Relaxed structures: As2S3

In As2S3, one As atom in 16 (site 2 of 2) was replaced by Cd, Sb or Bi. All runs used one cell of 40 atoms, in which the atoms and the lattice relaxed.

Cd substituting for As (site 2 of 2) in As2S3 (P21/c), 1 in 16, spin-polarized, relaxed in r2SCAN+D3(BJ):
40
Lattice="8.363 -0.0013 -0.0203 0.0013 -9.6566 -0.1411 -0.1078 -0.1785 -11.6458" pbc="T T T"
As 5.646 -1.893 -11.663
As 1.55 -1.873 -11.61
S 6.264 -3.803 -10.666
S 2.205 -3.784 -10.595
S 3.861 -6.928 -10.273
S 8.018 -6.94 -10.25
S 0.075 -1.132 -10.053
S 4.23 -1.084 -10.052
As 7.771 -3.095 -9.1
As 3.692 -3.045 -9.047
As 2.602 -7.913 -8.624
As 6.777 -7.943 -8.595
S 1.959 -5.958 -7.639
S 6.193 -5.962 -7.634
S 6.506 -2.101 -7.582
S 2.357 -2.03 -7.437
S 8.281 -8.655 -7.028
S 4.086 -8.599 -7.049
As 0.531 -6.731 -6.013
As 4.703 -6.676 -6.034
As 3.48 -3.169 -5.828
Cd 7.752 -3.166 -5.76
S 4.247 -1.363 -4.733
S 1.644 -3.714 -4.47
S 1.82 -7.759 -4.414
S 5.956 -7.773 -4.448
S 7.837 -0.989 -4.241
S 6.161 -4.278 -4.086
As 5.699 -2.314 -3.265
As 1.271 -1.762 -3.184
As 0.556 -6.728 -2.772
As 4.74 -6.737 -2.787
S 4.124 -8.688 -1.773
S -0.014 -8.655 -1.705
S 4.372 -2.869 -1.457
S 0.307 -2.843 -1.442
S 2.063 -5.971 -1.248
S 6.257 -6.033 -1.24
As 2.683 -7.868 -0.19
As 6.868 -7.907 -0.155

Cd substituting for As (site 2 of 2) in As2S3 (P21/c), 1 in 16, spin-polarized, relaxed in rVV10:
40
Lattice="8.356 -0.0376 -0.0147 0.0431 -9.6296 -0.1583 -0.1154 -0.1942 -11.9251" pbc="T T T"
As 1.51 -1.89 -11.866
As 5.611 -1.918 -11.914
S 6.181 -3.888 -10.895
S 2.118 -3.859 -10.832
S 8.112 -6.956 -10.516
S 3.953 -6.927 -10.549
S 0.006 -1.116 -10.265
S 4.159 -1.091 -10.256
As 7.72 -3.171 -9.285
As 3.647 -3.113 -9.241
As 2.649 -7.943 -8.873
As 6.825 -7.996 -8.833
S 2.03 -5.938 -7.857
S 6.294 -5.958 -7.841
S 6.412 -2.147 -7.742
S 2.274 -2.076 -7.593
S 4.17 -8.654 -7.263
S 0.007 -8.72 -7.215
As 0.576 -6.746 -6.181
As 4.745 -6.681 -6.213
As 3.475 -3.192 -5.948
Cd 7.729 -3.133 -5.87
S 4.166 -1.308 -4.841
S 1.935 -7.768 -4.55
S 6.041 -7.785 -4.59
S 1.613 -3.79 -4.539
S 7.915 -0.941 -4.353
S 6.084 -4.259 -4.176
As 5.646 -2.245 -3.305
As 1.318 -1.781 -3.218
As 0.624 -6.694 -2.879
As 4.795 -6.723 -2.885
S 0.07 -8.665 -1.769
S 4.209 -8.731 -1.833
S 4.298 -2.886 -1.458
S 0.225 -2.846 -1.463
S 6.361 -5.986 -1.316
S 2.165 -5.91 -1.322
As 2.733 -7.86 -0.225
As 6.916 -7.905 -0.178

Sb substituting for As (site 2 of 2) in As2S3 (P21/c), 1 in 16, relaxed in r2SCAN+D3(BJ):
40
Lattice="8.5813 0.0001 -0.0007 0.0002 -9.6565 -0.0024 -0.1373 -0.0032 -11.4971" pbc="T T T"
As 1.438 -1.726 -11.357
As 5.647 -1.703 -11.375
S 6.321 -3.621 -10.415
S 2.07 -3.636 -10.343
S 3.885 -6.814 -10.085
S 8.175 -6.81 -10.085
S -0.074 -0.975 -9.815
S 4.195 -0.978 -9.762
As 7.835 -2.934 -8.885
As 3.592 -2.959 -8.815
As 2.643 -7.8 -8.433
As 6.936 -7.802 -8.431
S 1.988 -5.844 -7.468
S 6.302 -5.837 -7.467
S 6.583 -1.951 -7.259
S 2.35 -1.983 -7.149
S 4.16 -8.478 -6.892
S 8.445 -8.517 -6.897
As 0.533 -6.621 -5.881
As 4.811 -6.57 -5.884
Sb 8.011 -3.226 -5.665
As 3.653 -3.086 -5.607
S 4.322 -1.181 -4.618
S 0.04 -1.144 -4.551
S 1.835 -7.68 -4.324
S 6.097 -7.674 -4.336
S 2.191 -3.804 -3.993
S 6.359 -3.913 -3.94
As 5.802 -1.904 -3.055
As 1.564 -1.821 -3.039
As 0.572 -6.696 -2.68
As 4.857 -6.691 -2.676
S 4.213 -8.657 -1.723
S 8.511 -8.657 -1.719
S 0.299 -2.82 -1.411
S 4.488 -2.81 -1.405
S 2.082 -6.006 -1.14
S 6.386 -6.019 -1.144
As 2.738 -7.916 -0.14
As 7.032 -7.925 -0.136

Sb substituting for As (site 2 of 2) in As2S3 (P21/c), 1 in 16, relaxed in rVV10:
40
Lattice="8.5082 -0.0097 0.0004 0.0113 -9.6486 -0.009 -0.1376 -0.0108 -11.7841" pbc="T T T"
As 5.606 -1.712 -11.653
As 1.419 -1.733 -11.635
S 6.227 -3.686 -10.665
S 2.01 -3.694 -10.591
S 3.924 -6.816 -10.352
S 8.177 -6.819 -10.346
S 4.128 -0.964 -9.988
S -0.109 -0.944 -10.039
As 7.756 -2.968 -9.086
As 3.558 -2.998 -9.012
As 2.632 -7.825 -8.671
As 6.885 -7.835 -8.666
S 2.013 -5.81 -7.686
S 6.284 -5.811 -7.683
S 6.464 -1.956 -7.427
S 2.269 -1.988 -7.312
S 8.419 -8.576 -7.086
S 4.171 -8.531 -7.082
As 0.539 -6.619 -6.044
As 4.774 -6.571 -6.046
Sb 7.948 -3.238 -5.802
As 3.631 -3.094 -5.735
S -0.005 -1.096 -4.654
S 4.255 -1.135 -4.721
S 6.112 -7.68 -4.462
S 1.889 -7.679 -4.447
S 2.137 -3.839 -4.071
S 6.277 -3.944 -4.018
As 5.759 -1.879 -3.11
As 1.541 -1.798 -3.095
As 0.579 -6.666 -2.771
As 4.827 -6.667 -2.77
S 4.223 -8.692 -1.791
S 8.484 -8.697 -1.789
S 0.227 -2.824 -1.439
S 4.402 -2.821 -1.43
S 2.114 -5.954 -1.183
S 6.381 -5.976 -1.19
As 2.726 -7.918 -0.156
As 6.986 -7.931 -0.15

Bi substituting for As (site 2 of 2) in As2S3 (P21/c), 1 in 16, relaxed in r2SCAN+D3(BJ):
40
Lattice="8.571 -0.0274 0.0047 0.0323 -9.6529 -0.0008 -0.145 -0.0009 -11.5247" pbc="T T T"
As 1.437 -1.735 -11.395
As 5.603 -1.71 -11.419
S 6.285 -3.624 -10.462
S 2.045 -3.641 -10.35
S 3.913 -6.816 -10.103
S 8.192 -6.813 -10.087
S -0.08 -0.955 -9.875
S 4.163 -0.983 -9.794
As 7.778 -2.913 -8.928
As 3.582 -2.961 -8.839
As 2.678 -7.812 -8.45
As 6.953 -7.805 -8.434
S 2.02 -5.861 -7.477
S 6.315 -5.839 -7.472
S 6.537 -1.932 -7.319
S 2.332 -1.989 -7.159
S 4.197 -8.488 -6.908
S 8.461 -8.537 -6.899
As 0.582 -6.636 -5.878
As 4.832 -6.585 -5.885
Bi 8.059 -3.317 -5.715
As 3.659 -3.091 -5.625
S 4.336 -1.2 -4.626
S 0.047 -1.115 -4.53
S 1.874 -7.684 -4.312
S 6.116 -7.693 -4.336
S 2.168 -3.807 -4.023
S 6.305 -3.992 -3.92
As 5.806 -1.97 -3.065
As 1.569 -1.811 -3.045
As 0.602 -6.695 -2.667
As 4.891 -6.7 -2.665
S 4.241 -8.661 -1.707
S 8.537 -8.681 -1.7
S 0.306 -2.831 -1.422
S 4.455 -2.829 -1.414
S 2.12 -6.011 -1.133
S 6.423 -6.037 -1.133
As 2.764 -7.924 -0.127
As 7.062 -7.94 -0.116

Bi substituting for As (site 2 of 2) in As2S3 (P21/c), 1 in 16, relaxed in rVV10:
40
Lattice="8.501 -0.0313 0.0068 0.0364 -9.6479 -0.0134 -0.1465 -0.0159 -11.8229" pbc="T T T"
As 1.41 -1.749 -11.684
As 5.557 -1.721 -11.705
S 6.172 -3.697 -10.723
S 1.974 -3.709 -10.617
S 3.951 -6.83 -10.384
S 8.198 -6.831 -10.368
S 8.373 -0.96 -10.106
S 4.087 -0.963 -10.032
As 3.532 -3.001 -9.055
As 7.686 -2.953 -9.145
As 2.669 -7.84 -8.698
As 6.91 -7.843 -8.684
S 2.049 -5.83 -7.699
S 6.307 -5.821 -7.691
S 6.405 -1.939 -7.509
S 2.249 -1.999 -7.325
S 8.435 -8.605 -7.098
S 4.203 -8.549 -7.105
As 0.587 -6.646 -6.051
As 4.794 -6.592 -6.054
Bi 7.994 -3.318 -5.866
As 3.64 -3.094 -5.756
S 4.269 -1.146 -4.733
S -0.002 -1.07 -4.63
S 1.932 -7.686 -4.45
S 6.133 -7.698 -4.47
S 2.106 -3.836 -4.109
S 6.213 -4.014 -4.007
As 5.753 -1.939 -3.117
As 1.54 -1.788 -3.097
As 0.619 -6.67 -2.767
As 4.867 -6.683 -2.761
S 0.012 -8.686 -1.777
S 4.251 -8.709 -1.78
S 0.225 -2.83 -1.449
S 4.365 -2.836 -1.43
S 2.153 -5.956 -1.183
S 6.429 -5.994 -1.189
As 2.757 -7.923 -0.153
As 7.015 -7.946 -0.132
